Relaxed structures: Ca2Ti2As2OCl2

Biaxial strain was applied to Ca2Ti2As2OCl2 in the (001) plane. Positive strain is tensile. Indices refer to the conventional cell of the ordered crystal (I4/mmm). The atoms and the rest of the lattice relaxed, so that the only stress is the imposed one.

Ca2Ti2As2OCl2 (I4/mmm), spin-polarized, relaxed in PBEsol (VASP):
{"group": "I4/mmm", "cell": {"a": 4.127, "c": 19.62}, "sites": [["As", "4e", 0, 0, 0.4104], ["Ca", "4e", 0, 0, 0.1608], ["Cl", "4d", 0, 0.5, 0.25], ["O", "2a", 0, 0, 0], ["Ti", "4c", 0, 0.5, 0]]}

Ca2Ti2As2OCl2 (I4/mmm), -1.5% biaxial strain in the (001) plane, spin-polarized, relaxed in PBEsol (VASP):
{"group": "I4/mmm", "cell": {"a": 4.065, "c": 19.83}, "sites": [["As", "4e", 0, 0, 0.4103], ["Ca", "4e", 0, 0, 0.1609], ["Cl", "4d", 0, 0.5, 0.25], ["O", "2a", 0, 0, 0], ["Ti", "4c", 0, 0.5, 0]]}

Ca2Ti2As2OCl2 (I4/mmm), -0.75% biaxial strain in the (001) plane, spin-polarized, relaxed in PBEsol (VASP):
{"group": "I4/mmm", "cell": {"a": 4.096, "c": 19.725}, "sites": [["As", "4e", 0, 0, 0.4103], ["Ca", "4e", 0, 0, 0.1608], ["Cl", "4d", 0, 0.5, 0.25], ["O", "2a", 0, 0, 0], ["Ti", "4c", 0, 0.5, 0]]}

Ca2Ti2As2OCl2 (I4/mmm), +0.75% biaxial strain in the (001) plane, spin-polarized, relaxed in PBEsol (VASP):
{"group": "I4/mmm", "cell": {"a": 4.158, "c": 19.516}, "sites": [["As", "4e", 0, 0, 0.4105], ["Ca", "4e", 0, 0, 0.1608], ["Cl", "4d", 0, 0.5, 0.25], ["O", "2a", 0, 0, 0], ["Ti", "4c", 0, 0.5, 0]]}

Ca2Ti2As2OCl2 (I4/mmm), +1.5% biaxial strain in the (001) plane, spin-polarized, relaxed in PBEsol (VASP):
{"group": "I4/mmm", "cell": {"a": 4.189, "c": 19.408}, "sites": [["As", "4e", 0, 0, 0.4106], ["Ca", "4e", 0, 0, 0.1608], ["Cl", "4d", 0, 0.5, 0.25], ["O", "2a", 0, 0, 0], ["Ti", "4c", 0, 0.5, 0]]}

Ca2Ti2As2OCl2 (I4/mmm), +1.5% biaxial strain in the (001) plane, other dimensions held, spin-polarized, relaxed in PBEsol (VASP):
{"group": "I4/mmm", "cell": {"a": 4.189, "c": 19.62}, "sites": [["As", "4e", 0, 0, 0.4112], ["Ca", "4e", 0, 0, 0.1612], ["Cl", "4d", 0, 0.5, 0.25], ["O", "2a", 0, 0, 0], ["Ti", "4c", 0, 0.5, 0]]}
